Relaxed structures: Cd2HgZn3S6

In Cd2HgZn3S6, one Zn atom in 12 (site 1 of 3) was replaced by Cu, Ga or In. All runs used one cell of 48 atoms, in which the atoms and the lattice relaxed.

Cd2HgZn3S6 (P3m1), relaxed in r2SCAN+D3(BJ)-ATM:
{"group": "P3m1", "cell": {"a": 3.951, "c": 19.69}, "sites": [["Cd", "1a", 0, 0, 0.0064], ["Cd", "1b", "1/3", "2/3", 0.8273], ["Hg", "1a", 0, 0, 0.4918], ["S", "1a", 0, 0, 0.3639], ["S", "1a", 0, 0, 0.8791], ["S", "1b", "1/3", "2/3", 0.0576], ["S", "1b", "1/3", "2/3", 0.6994], ["S", "1c", "2/3", "1/3", 0.2106], ["S", "1c", "2/3", "1/3", 0.5465], ["Zn", "1b", "1/3", "2/3", 0.175], ["Zn", "1c", "2/3", "1/3", 0.3286], ["Zn", "1c", "2/3", "1/3", 0.6638]]}

Cu substituting for Zn (site 1 of 3) in Cd2HgZn3S6 (P3m1), 1 in 12, spin-polarized, relaxed in r2SCAN:
{"group": "P3m1", "cell": {"a": 7.913, "c": 19.781}, "sites": [["Cd", "1a", 0, 0, 0.1725], ["Cd", "1b", "1/3", "2/3", 0.9931], ["Cd", "3d", 0.0001, 0.5001, 0.1724], ["Cd", "3d", 0.3302, 0.1651, 0.9931], ["Cu", "1a", 0, 0, 0.8247], ["Hg", "1b", "1/3", "2/3", 0.5091], ["Hg", "3d", 0.3333, 0.1666, 0.509], ["S", "1a", 0, 0, 0.3004], ["S", "1a", 0, 0, 0.94], ["S", "1b", "1/3", "2/3", 0.1205], ["S", "1b", "1/3", "2/3", 0.636], ["S", "1c", "2/3", "1/3", 0.4535], ["S", "1c", "2/3", "1/3", 0.7896], ["S", "3d", 0, 0.5, 0.3004], ["S", "3d", 0.1648, 0.3295, 0.7898], ["S", "3d", 0.1667, 0.3334, 0.4534], ["S", "3d", 0.3333, 0.1666, 0.6361], ["S", "3d", 0.3334, 0.1667, 0.1206], ["S", "3d", 0.5003, 0.0007, 0.9422], ["Zn", "1c", "2/3", "1/3", 0.3363], ["Zn", "1c", "2/3", "1/3", 0.6721], ["Zn", "3d", 0.0022, 0.5011, 0.8245], ["Zn", "3d", 0.1667, 0.3333, 0.3363], ["Zn", "3d", 0.1667, 0.3334, 0.6728]]}

Cu substituting for Zn (site 1 of 3) in Cd2HgZn3S6 (P3m1), 1 in 12, spin-polarized, relaxed in PBEsol:
{"group": "P3m1", "cell": {"a": 7.853, "c": 19.603}, "sites": [["Cd", "1a", 0, 0, 0.1724], ["Cd", "1b", "1/3", "2/3", 0.993], ["Cd", "3d", 0.0001, 0.5, 0.1722], ["Cd", "3d", 0.3289, 0.1644, 0.9931], ["Cu", "1a", 0, 0, 0.824], ["Hg", "1b", "1/3", "2/3", 0.5091], ["Hg", "3d", 0.3332, 0.1666, 0.5089], ["S", "1a", 0, 0, 0.3004], ["S", "1a", 0, 0, 0.9393], ["S", "1b", "1/3", "2/3", 0.1206], ["S", "1b", "1/3", "2/3", 0.636], ["S", "1c", "2/3", "1/3", 0.4537], ["S", "1c", "2/3", "1/3", 0.7899], ["S", "3d", 0, 0.5, 0.3003], ["S", "3d", 0.1639, 0.3279, 0.7903], ["S", "3d", 0.1667, 0.3335, 0.4537], ["S", "3d", 0.3332, 0.1666, 0.636], ["S", "3d", 0.3333, 0.1667, 0.1207], ["S", "3d", 0.5005, 0.001, 0.9426], ["Zn", "1c", "2/3", "1/3", 0.336], ["Zn", "1c", "2/3", "1/3", 0.672], ["Zn", "3d", 0.0032, 0.5016, 0.8243], ["Zn", "3d", 0.1667, 0.3334, 0.336], ["Zn", "3d", 0.1667, 0.3334, 0.673]]}

Cu substituting for Zn (site 1 of 3) in Cd2HgZn3S6 (P3m1), 1 in 12, spin-polarized, relaxed in r2SCAN+D3(BJ)-ATM:
{"group": "P3m1", "cell": {"a": 7.877, "c": 19.723}, "sites": [["Cd", "1a", 0, 0, 0.1727], ["Cd", "1b", "1/3", "2/3", 0.9931], ["Cd", "3d", 0.0001, 0.5001, 0.1726], ["Cd", "3d", 0.3301, 0.1651, 0.9932], ["Cu", "1a", 0, 0, 0.8245], ["Hg", "1b", "1/3", "2/3", 0.5093], ["Hg", "3d", 0.3333, 0.1666, 0.5092], ["S", "1a", 0, 0, 0.3004], ["S", "1a", 0, 0, 0.9396], ["S", "1b", "1/3", "2/3", 0.1204], ["S", "1b", "1/3", "2/3", 0.6361], ["S", "1c", "2/3", "1/3", 0.4534], ["S", "1c", "2/3", "1/3", 0.7896], ["S", "3d", 0, 0.5, 0.3004], ["S", "3d", 0.1647, 0.3294, 0.7898], ["S", "3d", 0.1667, 0.3334, 0.4533], ["S", "3d", 0.3333, 0.1666, 0.6362], ["S", "3d", 0.3334, 0.1667, 0.1205], ["S", "3d", 0.5004, 0.0007, 0.942], ["Zn", "1c", "2/3", "1/3", 0.3363], ["Zn", "1c", "2/3", "1/3", 0.6721], ["Zn", "3d", 0.0023, 0.5011, 0.8244], ["Zn", "3d", 0.1667, 0.3333, 0.3363], ["Zn", "3d", 0.1667, 0.3334, 0.6728]]}

Ga substituting for Zn (site 1 of 3) in Cd2HgZn3S6 (P3m1), 1 in 12, spin-polarized, relaxed in r2SCAN:
{"group": "P3m1", "cell": {"a": 7.966, "c": 19.765}, "sites": [["Cd", "1a", 0, 0, 0.173], ["Cd", "1b", "1/3", "2/3", 0.9947], ["Cd", "3d", 0.335, 0.1675, 0.9943], ["Cd", "3d", 0.5001, 0.0002, 0.173], ["Ga", "1a", 0, 0, 0.8224], ["Hg", "1b", "1/3", "2/3", 0.5062], ["Hg", "3d", 0.3334, 0.1667, 0.5071], ["S", "1a", 0, 0, 0.3008], ["S", "1a", 0, 0, 0.9413], ["S", "1b", "1/3", "2/3", 0.1217], ["S", "1b", "1/3", "2/3", 0.6355], ["S", "1c", "2/3", "1/3", 0.4538], ["S", "1c", "2/3", "1/3", 0.7899], ["S", "3d", 0.0005, 0.5003, 0.9432], ["S", "3d", 0.1664, 0.3327, 0.4535], ["S", "3d", 0.1704, 0.3408, 0.7892], ["S", "3d", 0.333, 0.1665, 0.1213], ["S", "3d", 0.3333, 0.1666, 0.6364], ["S", "3d", 0.5, 0.0001, 0.3009], ["Zn", "1c", "2/3", "1/3", 0.3364], ["Zn", "1c", "2/3", "1/3", 0.671], ["Zn", "3d", 0.1666, 0.3332, 0.3362], ["Zn", "3d", 0.1671, 0.3342, 0.6697], ["Zn", "3d", 0.501, 0.0021, 0.8262]]}

Ga substituting for Zn (site 1 of 3) in Cd2HgZn3S6 (P3m1), 1 in 12, spin-polarized, relaxed in PBEsol:
{"group": "P3m1", "cell": {"a": 7.909, "c": 19.596}, "sites": [["Cd", "1a", 0, 0, 0.173], ["Cd", "1b", "1/3", "2/3", 0.995], ["Cd", "3d", 0.3356, 0.1678, 0.9947], ["Cd", "3d", 0.5001, 0.0002, 0.173], ["Ga", "1a", 0, 0, 0.8231], ["Hg", "1b", "1/3", "2/3", 0.5063], ["Hg", "3d", 0.3332, 0.1666, 0.5065], ["S", "1a", 0, 0, 0.3008], ["S", "1a", 0, 0, 0.9426], ["S", "1b", "1/3", "2/3", 0.1219], ["S", "1b", "1/3", "2/3", 0.6354], ["S", "1c", "2/3", "1/3", 0.454], ["S", "1c", "2/3", "1/3", 0.7897], ["S", "3d", 0.0006, 0.5003, 0.9436], ["S", "3d", 0.1666, 0.3331, 0.4537], ["S", "3d", 0.17, 0.3401, 0.7893], ["S", "3d", 0.333, 0.1665, 0.1217], ["S", "3d", 0.3333, 0.1667, 0.6359], ["S", "3d", 0.5, 0, 0.3009], ["Zn", "1c", "2/3", "1/3", 0.336], ["Zn", "1c", "2/3", "1/3", 0.6704], ["Zn", "3d", 0.1666, 0.3332, 0.3359], ["Zn", "3d", 0.1669, 0.3337, 0.6693], ["Zn", "3d", 0.5013, 0.0027, 0.8262]]}

Ga substituting for Zn (site 1 of 3) in Cd2HgZn3S6 (P3m1), 1 in 12, spin-polarized, relaxed in r2SCAN+D3(BJ)-ATM:
{"group": "P3m1", "cell": {"a": 7.931, "c": 19.704}, "sites": [["Cd", "1a", 0, 0, 0.1732], ["Cd", "1b", "1/3", "2/3", 0.9948], ["Cd", "3d", 0.3348, 0.1674, 0.9944], ["Cd", "3d", 0.5002, 0.0003, 0.1732], ["Ga", "1a", 0, 0, 0.8222], ["Hg", "1b", "1/3", "2/3", 0.5065], ["Hg", "3d", 0.3333, 0.1667, 0.5073], ["S", "1a", 0, 0, 0.3008], ["S", "1a", 0, 0, 0.941], ["S", "1b", "1/3", "2/3", 0.1216], ["S", "1b", "1/3", "2/3", 0.6355], ["S", "1c", "2/3", "1/3", 0.4537], ["S", "1c", "2/3", "1/3", 0.7898], ["S", "3d", 0.0005, 0.5003, 0.9431], ["S", "3d", 0.1664, 0.3327, 0.4534], ["S", "3d", 0.1704, 0.3409, 0.7892], ["S", "3d", 0.333, 0.1665, 0.1212], ["S", "3d", 0.3333, 0.1666, 0.6365], ["S", "3d", 0.5, 0.0001, 0.3009], ["Zn", "1c", "2/3", "1/3", 0.3363], ["Zn", "1c", "2/3", "1/3", 0.6709], ["Zn", "3d", 0.1666, 0.3332, 0.3361], ["Zn", "3d", 0.1671, 0.3342, 0.6697], ["Zn", "3d", 0.5011, 0.0022, 0.8261]]}

In substituting for Zn (site 1 of 3) in Cd2HgZn3S6 (P3m1), 1 in 12, spin-polarized, relaxed in r2SCAN:
{"group": "P3m1", "cell": {"a": 7.995, "c": 19.819}, "sites": [["Cd", "1a", 0, 0, 0.1721], ["Cd", "1b", "1/3", "2/3", 0.9943], ["Cd", "3d", 0.0018, 0.5009, 0.1742], ["Cd", "3d", 0.3402, 0.1701, 0.9968], ["Hg", "1b", "1/3", "2/3", 0.5003], ["Hg", "3d", 0.335, 0.1675, 0.5072], ["In", "1a", 0, 0, 0.8232], ["S", "1a", 0, 0, 0.2999], ["S", "1a", 0, 0, 0.9511], ["S", "1b", "1/3", "2/3", 0.1215], ["S", "1b", "1/3", "2/3", 0.6304], ["S", "1c", "2/3", "1/3", 0.4537], ["S", "1c", "2/3", "1/3", 0.7899], ["S", "3d", 0.0004, 0.5002, 0.3017], ["S", "3d", 0.1645, 0.329, 0.4532], ["S", "3d", 0.1785, 0.357, 0.7862], ["S", "3d", 0.3334, 0.1667, 0.6363], ["S", "3d", 0.3354, 0.1677, 0.1234], ["S", "3d", 0.5001, 0.0002, 0.9434], ["Zn", "1c", "2/3", "1/3", 0.3363], ["Zn", "1c", "2/3", "1/3", 0.6708], ["Zn", "3d", 0.1658, 0.3316, 0.3361], ["Zn", "3d", 0.1692, 0.3385, 0.6671], ["Zn", "3d", 0.5015, 0.003, 0.8264]]}

In substituting for Zn (site 1 of 3) in Cd2HgZn3S6 (P3m1), 1 in 12, spin-polarized, relaxed in PBEsol:
{"group": "P3m1", "cell": {"a": 7.937, "c": 19.649}, "sites": [["Cd", "1a", 0, 0, 0.1721], ["Cd", "1b", "1/3", "2/3", 0.9948], ["Cd", "3d", 0.0016, 0.5008, 0.1742], ["Cd", "3d", 0.3407, 0.1703, 0.9971], ["Hg", "1b", "1/3", "2/3", 0.5008], ["Hg", "3d", 0.3347, 0.1673, 0.5066], ["In", "1a", 0, 0, 0.8238], ["S", "1a", 0, 0, 0.2999], ["S", "1a", 0, 0, 0.9519], ["S", "1b", "1/3", "2/3", 0.1219], ["S", "1b", "1/3", "2/3", 0.6305], ["S", "1c", "2/3", "1/3", 0.4539], ["S", "1c", "2/3", "1/3", 0.7898], ["S", "3d", 0.0001, 0.5, 0.9439], ["S", "3d", 0.0004, 0.5002, 0.3017], ["S", "3d", 0.1648, 0.3296, 0.4533], ["S", "3d", 0.1783, 0.3565, 0.7863], ["S", "3d", 0.3335, 0.1667, 0.6358], ["S", "3d", 0.3354, 0.1677, 0.1236], ["Zn", "1c", "2/3", "1/3", 0.336], ["Zn", "1c", "2/3", "1/3", 0.6702], ["Zn", "3d", 0.1659, 0.3317, 0.3358], ["Zn", "3d", 0.1688, 0.3376, 0.6667], ["Zn", "3d", 0.5018, 0.0036, 0.8265]]}

In substituting for Zn (site 1 of 3) in Cd2HgZn3S6 (P3m1), 1 in 12, spin-polarized, relaxed in r2SCAN+D3(BJ)-ATM:
{"group": "P3m1", "cell": {"a": 7.96, "c": 19.759}, "sites": [["Cd", "1a", 0, 0, 0.1721], ["Cd", "1b", "1/3", "2/3", 0.9944], ["Cd", "3d", 0.0019, 0.5009, 0.1745], ["Cd", "3d", 0.3404, 0.1702, 0.9969], ["Hg", "1b", "1/3", "2/3", 0.5002], ["Hg", "3d", 0.3352, 0.1676, 0.5076], ["In", "1a", 0, 0, 0.8231], ["S", "1a", 0, 0, 0.2999], ["S", "1a", 0, 0, 0.9511], ["S", "1b", "1/3", "2/3", 0.1215], ["S", "1b", "1/3", "2/3", 0.6302], ["S", "1c", "2/3", "1/3", 0.4536], ["S", "1c", "2/3", "1/3", 0.7898], ["S", "3d", 0.0004, 0.5002, 0.3019], ["S", "3d", 0.1643, 0.3287, 0.4531], ["S", "3d", 0.1786, 0.3573, 0.7861], ["S", "3d", 0.3335, 0.1667, 0.6365], ["S", "3d", 0.3356, 0.1678, 0.1233], ["S", "3d", 0.5001, 0.0001, 0.9432], ["Zn", "1c", "2/3", "1/3", 0.3363], ["Zn", "1c", "2/3", "1/3", 0.6708], ["Zn", "3d", 0.1657, 0.3314, 0.3361], ["Zn", "3d", 0.1693, 0.3386, 0.667], ["Zn", "3d", 0.5016, 0.0031, 0.8263]]}
